Relaxed structures: Ca2AgGaN

Films of Ca2AgGaN with (001) faces were cut to different thicknesses. Each has the bulk's composition, and bare surfaces. Indices refer to the conventional cell of the ordered crystal (P21/m). The in-plane lattice was held at the bulk's, and all atoms relaxed.

The (001) surface of Ca2AgGaN (P21/m), 7.4 Å film, relaxed in r2SCAN:
10
Lattice="7.3801 0 0 0 3.628 0 0 0 18.0124" pbc="T T F"
Ca 4.912 2.721 6.478
N 6.516 0.907 6.595
Ca 0.742 2.721 6.579
Ag 2.866 0.907 8.277
Ga 6.459 0.907 8.524
Ga 4.766 2.721 9.488
Ag 0.979 2.721 9.735
Ca 3.103 0.907 11.434
N 4.709 2.721 11.418
Ca 6.313 0.907 11.534

The (001) surface of Ca2AgGaN (P21/m), 7.4 Å film, relaxed in PBEsol:
10
Lattice="7.2316 0 0 0 3.5865 0 0 0 18.0124" pbc="T T F"
Ca 4.812 2.69 6.495
N 6.4 0.897 6.588
Ca 0.758 2.69 6.572
Ag 2.816 0.897 8.323
Ga 6.367 0.897 8.528
Ga 4.632 2.69 9.485
Ag 0.951 2.69 9.689
Ca 3.009 0.897 11.44
N 4.598 2.69 11.425
Ca 6.187 0.897 11.517

The (001) surface of Ca2AgGaN (P21/m), 14.7 Å film, relaxed in r2SCAN:
20
Lattice="7.3801 0 0 0 3.628 0 0 0 25.3766" pbc="T T F"
Ca 4.858 2.721 6.482
N 6.461 0.907 6.581
Ca 0.698 2.721 6.581
Ag 2.854 0.907 8.292
Ga 6.417 0.907 8.503
Ga 4.73 2.721 9.525
Ag 1.021 2.721 9.747
Ca 6.397 0.907 11.427
Ca 3.077 0.907 11.501
N 4.754 2.721 11.471
N 2.934 0.907 13.905
Ca 1.291 2.721 13.949
Ca 4.611 2.721 13.876
Ag 6.667 0.907 15.629
Ga 2.959 0.907 15.852
Ga 1.272 2.721 16.874
Ag 4.834 2.721 17.085
Ca 6.991 0.907 18.795
N 1.228 2.721 18.796
Ca 2.831 0.907 18.894

The (001) surface of Ca2AgGaN (P21/m), 14.7 Å film, relaxed in PBEsol:
20
Lattice="7.2316 0 0 0 3.5865 0 0 0 25.3766" pbc="T T F"
Ca 4.794 2.69 6.498
N 6.385 0.897 6.573
Ca 0.751 2.69 6.565
Ag 2.837 0.897 8.333
Ga 6.364 0.897 8.506
Ga 4.62 2.69 9.521
Ag 1.003 2.69 9.678
Ca 6.287 0.897 11.411
Ca 2.998 0.897 11.511
N 4.662 2.69 11.478
N 2.872 0.897 13.899
Ca 4.536 2.69 13.866
Ca 1.247 2.69 13.966
Ag 6.531 0.897 15.699
Ga 2.914 0.897 15.856
Ga 1.17 2.69 16.871
Ag 4.697 2.69 17.043
Ca 6.783 0.897 18.812
N 1.149 2.69 18.803
Ca 2.74 0.897 18.878

The (001) surface of Ca2AgGaN (P21/m), 22.1 Å film, relaxed in r2SCAN:
30
Lattice="7.3801 0 0 0 3.628 0 0 0 32.7409" pbc="T T F"
Ca 4.832 2.721 6.485
N 6.435 0.907 6.588
Ca 0.672 2.721 6.591
Ag 2.828 0.907 8.299
Ga 6.385 0.907 8.509
Ga 4.695 2.721 9.531
Ag 0.989 2.721 9.754
Ca 6.362 0.907 11.432
Ca 3.039 0.907 11.504
N 4.72 2.721 11.48
N 2.892 0.907 13.902
Ca 4.577 2.721 13.88
Ca 1.252 2.721 13.958
Ag 6.655 0.907 15.64
Ga 2.926 0.907 15.839
Ga 1.227 2.721 16.902
Ag 4.877 2.721 17.101
Ca 2.901 0.907 18.783
N 1.261 2.721 18.839
Ca 6.956 0.907 18.86
Ca 1.114 2.721 21.237
N 6.813 0.907 21.261
Ca 5.171 2.721 21.309
Ag 3.164 0.907 22.987
Ga 6.838 0.907 23.21
Ga 5.148 2.721 24.232
Ag 1.325 2.721 24.442
Ca 3.481 0.907 26.15
N 5.098 2.721 26.153
Ca 6.701 0.907 26.256

The (001) surface of Ca2AgGaN (P21/m), 22.1 Å film, relaxed in PBEsol:
30
Lattice="7.2316 0 0 0 3.5865 0 0 0 32.7409" pbc="T T F"
Ca 4.789 2.69 6.498
N 6.379 0.897 6.575
Ca 0.745 2.69 6.566
Ag 2.831 0.897 8.332
Ga 6.355 0.897 8.507
Ga 4.613 2.69 9.521
Ag 0.995 2.69 9.679
Ca 6.278 0.897 11.41
Ca 2.986 0.897 11.509
N 4.653 2.69 11.479
N 2.861 0.897 13.893
Ca 4.531 2.69 13.862
Ca 1.237 2.69 13.974
Ag 6.548 0.897 15.704
Ga 2.915 0.897 15.841
Ga 1.154 2.69 16.9
Ag 4.752 2.69 17.037
Ca 2.832 0.897 18.767
N 1.208 2.69 18.848
Ca 6.77 0.897 18.879
Ca 1.083 2.69 21.232
N 6.648 0.897 21.261
Ca 5.022 2.69 21.33
Ag 3.075 0.897 23.062
Ga 6.688 0.897 23.22
Ga 4.946 2.69 24.234
Ag 1.238 2.69 24.408
Ca 3.324 0.897 26.174
Ca 6.512 0.897 26.243
N 4.921 2.69 26.166
